Crystal record: In2Pd6B (Fm-3m)

This crystal was modelled from Mg2Pt6B (Fm-3m) by replacing Pt by Pd, then replacing Mg by In.

PBEsol: plane-wave DFT (VASP), gave the structure
HSE06: hybrid DFT (VASP), at the PBEsol geometry
PET-MAD-S 1.6: machine-learned potential, relaxed for itself
r2SCAN: meta-GGA DFT (GPAW), relaxed for itself

Computing times, on virtual CPUs of a shared Intel Xeon server
Method | k-points | One run
PBEsol (VASP) | 7×7×7 | not given
r2SCAN (GPAW) | 7×7×7 | 8.8 min on 8 CPUs
mBEEF (VASP) | 7×7×7 | not given
HSE06 (VASP) | 6×6×6 | not given
HSE03 (VASP) | 6×6×6 | not given
PET-MAD-S 1.6 | n/a | under 1 s on 1 CPU
One run is the wall time to compute the 9-atom cell from scratch, at fixed geometry with those k-points, plus any analysis of its bands, orbitals and charges, which differs between methods. HSE06 (VASP) takes its exact exchange from every second k-point along each axis. HSE03 (VASP) takes its exact exchange from every second k-point along each axis.

HSE06 tends to make a metal's bands too wide and its moments too large, so a GGA is often nearer to measurement. The density of states is a broadened average over interpolated bands, and can be 20% or more from the value at the Fermi level itself.

data_In2Pd6B
_symmetry_space_group_name_H-M 'Fm-3m'
_symmetry_Int_Tables_number 225
_cell_length_a 8.113
_cell_length_b 8.113
_cell_length_c 8.113
_cell_angle_alpha 90
_cell_angle_beta 90
_cell_angle_gamma 90
loop_
_atom_site_label
_atom_site_fract_x
_atom_site_fract_y
_atom_site_fract_z
B1 0 0 0
In1 0.25 0.25 0.25
Pd1 0 0 0.2551

Property | PBEsol | HSE06 | PET-MAD-S 1.6 | r2SCAN
Formation energy (eV/atom) | −0.520 | n/a | −0.556 | −0.528
Volume per atom (Å³) | 14.84 | n/a | 15.13 | 15.21
Bulk modulus (GPa) | 175 | n/a | 150 | 162
Density of states at E_F (states/eV per atom) | 0.39 | 0.30 | n/a | 0.38
Shear modulus (GPa) | 39 | n/a | 52 | 34
Debye temperature from elasticity (K) | 258 | n/a | 299 | 243
Highest phonon at Γ (cm⁻¹) | 586 | n/a | 572 | 548

It has no band gap in PBEsol, and the states at the Fermi level are mainly Pd d. It has none in HSE06 or HSE03 either.

At 0 K, PBEsol finds no imaginary vibration at the zone centre.